Relaxed structures: CoP3

Biaxial strain was applied to CoP3 in the (111) plane. Positive strain is tensile. The atoms and the rest of the lattice relaxed, so that the only stress is the imposed one.

CoP3 (Im-3), -0.75% biaxial strain in the (111) plane, relaxed in PBE (Quantum ESPRESSO):
{"group": "R-3", "cell": {"a": 10.834, "c": 6.716}, "sites": [["Co", "3b", 0, 0, 0.5], ["Co", "9d", 0, 0.5, 0.5], ["P", "18f", 0.0186, 0.8353, 0.3296], ["P", "18f", 0.0525, 0.4535, 0.8006]]}

CoP3 (Im-3), +0.75% biaxial strain in the (111) plane, relaxed in PBE (Quantum ESPRESSO):
{"group": "R-3", "cell": {"a": 10.998, "c": 6.662}, "sites": [["Co", "3b", 0, 0, 0.5], ["Co", "9d", 0, 0.5, 0.5], ["P", "18f", 0.0186, 0.8352, 0.3293], ["P", "18f", 0.0527, 0.453, 0.8018]]}

CoP3 (Im-3), +1.5% biaxial strain in the (111) plane, relaxed in PBE (Quantum ESPRESSO):
{"group": "R-3", "cell": {"a": 11.08, "c": 6.639}, "sites": [["Co", "3b", 0, 0, 0.5], ["Co", "9d", 0, 0.5, 0.5], ["P", "18f", 0.0186, 0.8352, 0.3291], ["P", "18f", 0.0528, 0.4528, 0.8024]]}

CoP3 (Im-3), +1.5% biaxial strain in the (111) plane, other dimensions held, relaxed in PBE (Quantum ESPRESSO):
{"group": "R-3", "cell": {"a": 11.08, "c": 6.685}, "sites": [["Co", "3b", 0, 0, 0.5], ["Co", "9d", 0, 0.5, 0.5], ["P", "18f", 0.0187, 0.8352, 0.3292], ["P", "18f", 0.0527, 0.453, 0.8021]]}
